Cubic Pt2BeGa from first principles

This crystal was modelled from Co2MnGa (Fm-3m) by replacing Co by Pt, then replacing Mn by Be.

PBEsol: plane-wave DFT (VASP), gave the structure
SevenNet-0: machine-learned potential, relaxed for itself

Computing times, on virtual CPUs of a shared server
Method | k-points | One run
PBEsol (VASP) | 11×11×11 | not given
MS2 (GPAW) | 11×11×11 | 75 s on 2 CPUs
SevenNet-0 | n/a | under 1 s on 1 CPU
One run is the wall time to compute the 4-atom cell from scratch, at fixed geometry with those k-points, plus any analysis of its bands, orbitals and charges, which differs between methods.

A machine-learned potential finds that this structure, once disturbed, distorts and gains at least 41 meV per atom. The density of states is a broadened average over interpolated bands, and can be 20% or more from the value at the Fermi level itself. The Fermi velocity is from interpolated bands, which at times puts it 10 to 20% too low.

The crystal is cubic (Fm-3m). Its primitive cell in POSCAR format:
Pt2BeGa
1.0
0 2.9715 2.9715
2.9715 0 2.9715
2.9715 2.9715 0
Be Pt Ga
1 2 1
Direct
0.5 0.5 0.5
0.25 0.25 0.25
0.75 0.75 0.75
0 0 0

At 0 K, PBEsol finds it unstable against strain.

Property | PBEsol | SevenNet-0
Formation energy (eV/atom) | −0.553 | −0.595
Volume per atom (Å³) | 13.12 | 13.46
Density of states at E_F (states/eV per atom) | 0.46 | n/a
Highest phonon at Γ (cm⁻¹) | n/a | 138
Mean Fermi velocity (10⁵ m/s) | 7.1 | n/a

It has no band gap in PBEsol, and the states at the Fermi level are mainly Pt d.